Sc5Al3N8 (C2/m)

The starting structure is that of ScN (Fm-3m), with 3/8 of the Sc replaced by Al in one ordered arrangement.

Method
VASP relaxed the cell in r2SCAN, with PBE PAW potentials (N, Al, Sc_sv), a 520 eV cutoff, Gaussian smearing of 0.1 eV. That geometry also served for the hybrid HSEsol (VASP). A copy was also relaxed with PBEsol (VASP) and the machine-learned potential PET-OMat-S.

Computing times, on virtual CPUs of a shared Intel Xeon server
Method | k-points | One run
r2SCAN (VASP) | 6×6×6 | not given
r2SCAN (GPAW) | 6×6×6 | 22 min on 8 CPUs
PBEsol (VASP) | 6×6×6 | not given
LAK (VASP) | 6×6×6 | not given
HSEsol (VASP) | 3×3×3 | not given
PET-OMat-S | n/a | under 1 s on 1 CPU
One run is the wall time to compute the 16-atom cell from scratch, at fixed geometry with those k-points, plus any analysis of its bands, orbitals and charges, which differs between methods.

Structure
The crystal is monoclinic (C2/m). Its primitive cell in POSCAR format:
Sc5Al3N8
1.0
5.3127 -3.0836 -0.0031
5.3127 3.0836 -0.0031
-1.7738 0 5.0271
N Al Sc
8 3 5
Direct
0.1394 0.6231 0.25
0.1192 0.1192 0.2352
0.6132 0.6132 0.2457
0.6231 0.1394 0.25
0.8606 0.3769 0.75
0.8808 0.8808 0.7648
0.3868 0.3868 0.7543
0.3769 0.8606 0.75
0.7464 0.2536 0
0.2536 0.7464 0
0.5 0.5 0.5
0.7486 0.7486 0.001
0.2514 0.2514 0.999
0.5 0 0.5
0 0 0.5
0 0.5 0.5

Sc has 6 N at 2.17 to 2.24 Å; Al has 6 N at 2.09 to 2.14 Å.

Properties
Property | r2SCAN | HSEsol | PBEsol | PET-OMat-S
Band gap (eV) | 0.89 | 1.51 | 0.40 | n/a
Formation energy (eV/atom) | −1.841 | n/a | −1.738 | −1.619
Volume per atom (Å³) | 10.29 | n/a | 10.16 | 10.43
Bulk modulus (GPa) | n/a | n/a | n/a | 208
Harmonic-mean hole mass (m_e) | 0.44 | n/a | 0.42 | n/a

In r2SCAN the gap is nearly direct; the valence edge is mainly N p; the conduction edge is mainly Sc d.

Stability
At 0 K, PET-OMat-S finds no imaginary vibration in a supercell of 32 atoms.